Hf2CAl (R3m)

This crystal was modelled from Hf2CSn (R3m) by replacing Sn by Al.

How was it computed?
Structure relaxed by r2SCAN in our DFT code. Relaxed separately: PBEsol (our DFT code).

Computing times, on virtual CPUs of a shared AMD EPYC server
Method | k-points | One run
r2SCAN (our DFT code) | 13×13×13 | 83 s on 1 CPU
PBEsol (our DFT code) | 13×13×13 | 66 s on 1 CPU
r2SCAN+rVV10 (VASP) | 13×13×13 | not given
HSE06 (our DFT code) | 11×11×11 | 68 s on 8 CPUs
One run is the wall time to compute the 4-atom cell from scratch, at fixed geometry with those k-points, plus any analysis of its bands, orbitals and charges, which differs between methods.

The formation energy's elemental references include diamond-cubic C. The plasma energy is the unscreened one, from the bands' slopes on the Fermi surface, which was sampled on a fine grid of its own, and not on the k-mesh. It is not the plasmon's energy, which is shifted by transitions between bands. Among metals that have been measured, Drude fits to optical data mostly come within 10% of such values for simple and noble metals. They are up to about 40% lower for transition metals and their compounds, and lower still for strongly correlated ones. The mean over directions is a root mean square, and can be far from the value in any one direction: here the values in the basal plane and along c differ by a factor of up to 3.6. Spin-orbit coupling can matter with Hf: in tests on metals with 5d elements, it lowered the plasma energy by 5% typically and 17% at most. The resistivity is only the part that phonons cause in a perfect, ordered crystal, by the Boltzmann equation with harmonic phonons and no thermal expansion. In tests, half of 74 compounds measured 1.1 to 2 times r2SCAN's value, or 1.2 to 2.1 times PBEsol's, in part from their defects. A quarter measured more, carbides often several times as much, and a few about a third less than was computed. Spin-orbit coupling is left out, and can matter with Hf: in tests with Ta, W, Re, Ir and Pt, leaving it out put the resistivity 4 to 36% low. The mean over directions is the inverse of the mean conductivity, and is near a polycrystal's value.

Where are the atoms?
Trigonal, R3m (No. 160, hexagonal axes), with a = 3.255 Å, c = 21.657 Å
C 3a (0, 0, 0.6115)
Al 3a (0, 0, 0.4438)
Hf 3a (0, 0, 0.0014), 3a (0, 0, 0.2192)

What is known of its stability?
At 0 K, r2SCAN finds no imaginary vibration in a supercell of 500 atoms.

What does the calculation predict?
Method | Formation energy (eV/atom) | Volume per atom (Å³) | Resistivity from phonons at 300 K (mean over directions), in μΩ cm | Drude plasma energy (mean over directions), in eV
r2SCAN | −0.763 | 16.56 | 17.9 | 3.95
PBEsol | −0.705 | 16.28 | 16.6 | 3.83

It has no band gap in r2SCAN, and the states at the Fermi level are mainly Hf d. It has none in HSE06 either.

What has been measured?
A sample of this composition has been made, with a cell that fits P63/mmc (quoted by Meng et al., 2025).